Relaxed structures: WSi4C5

The amount of P in WSi4C5 was varied, by putting it in place of one C atom (site 1 of 5) in cells of 30 and 10 atoms. In each cell the atoms and the lattice relaxed.

P substituting for C (site 1 of 5) in WSi4C5 (R3m), 6.67% P, relaxed in r2SCAN (VASP):
30
Lattice="4.6438 2.683 -0.0029 0.0017 5.3632 0.0029 -1.5601 0.9007 13.4236" pbc="T T T"
Si -0.035 1.789 0.573
Si 1.531 4.5 0.573
Si 3.093 7.154 0.561
C -0.041 1.782 2.492
C 1.533 4.508 2.492
C 3.099 7.151 2.467
Si 1.526 2.695 2.906
Si -0.025 5.364 3.162
Si 3.083 5.386 3.159
P 1.745 2.568 5.075
C -0.051 5.253 5.056
C 3.166 5.465 5.053
W 0.015 3.567 6.237
W 3.36 3.763 6.251
W 1.52 5.936 6.254
C -0.033 3.595 8.368
C 3.062 3.585 8.355
C 1.525 6.283 8.358
Si -0.026 1.804 8.947
Si 1.522 4.484 8.947
Si 3.073 7.166 8.956
C -0.036 1.811 10.873
C 1.511 4.49 10.873
C 3.061 7.173 10.876
Si -0.035 3.596 11.479
Si 3.062 3.599 11.466
Si 1.513 6.276 11.469
C -0.033 3.595 13.4
C 3.065 3.596 13.369
C 1.517 6.275 13.372

P substituting for C (site 1 of 5) in WSi4C5 (R3m), 6.67% P, relaxed in PBEsol (VASP):
30
Lattice="4.6388 2.6813 -0.0018 0.0027 5.3579 0.0018 -1.5533 0.8968 13.4124" pbc="T T T"
Si -0.036 1.786 0.573
Si 1.53 4.497 0.573
Si 3.093 7.147 0.562
C -0.045 1.778 2.491
C 1.532 4.509 2.491
C 3.1 7.143 2.471
Si 1.522 2.694 2.893
Si -0.022 5.36 3.168
Si 3.08 5.38 3.166
P 1.738 2.569 5.066
C -0.046 5.249 5.064
C 3.164 5.456 5.062
W 0.007 3.569 6.24
W 3.356 3.742 6.252
W 1.534 5.94 6.254
C 3.063 3.578 8.338
C 1.53 6.276 8.34
C -0.028 3.589 8.356
Si -0.021 1.801 8.934
Si 1.524 4.477 8.934
Si 3.074 7.157 8.946
C -0.03 1.806 10.859
C 1.516 4.482 10.859
C 3.065 7.163 10.865
Si -0.029 3.59 11.468
Si 3.065 3.592 11.454
Si 1.518 6.267 11.456
C -0.027 3.589 13.392
C 3.067 3.59 13.357
C 1.522 6.266 13.359

P substituting for C (site 1 of 5) in WSi4C5 (R3m), 20% P, relaxed in r2SCAN (VASP):
10
Lattice="1.5422 2.6712 0 3.0844 0 0 0 1.7808 -14.0996" pbc="T T T"
Si 3.084 3.562 -13.614
C 3.084 3.562 -11.689
Si 3.084 1.781 -11.097
P 3.084 1.781 -8.846
W 1.542 2.671 -7.265
C 1.542 2.671 -5.13
Si 1.542 0.89 -4.558
C 1.542 0.89 -2.624
Si 1.542 2.671 -2.035
C 1.542 2.671 -0.115

P substituting for C (site 1 of 5) in WSi4C5 (R3m), 20% P, relaxed in PBEsol (VASP):
10
Lattice="1.5404 2.668 0 3.0807 0 0 0 1.7787 -14.0936" pbc="T T T"
Si 3.081 3.557 -13.608
C 3.081 3.557 -11.685
Si 3.081 1.779 -11.089
P 3.081 1.779 -8.837
W 1.54 2.668 -7.249
C 1.54 2.668 -5.136
Si 1.54 0.889 -4.56
C 1.54 0.889 -2.628
Si 1.54 2.668 -2.036
C 1.54 2.668 -0.118
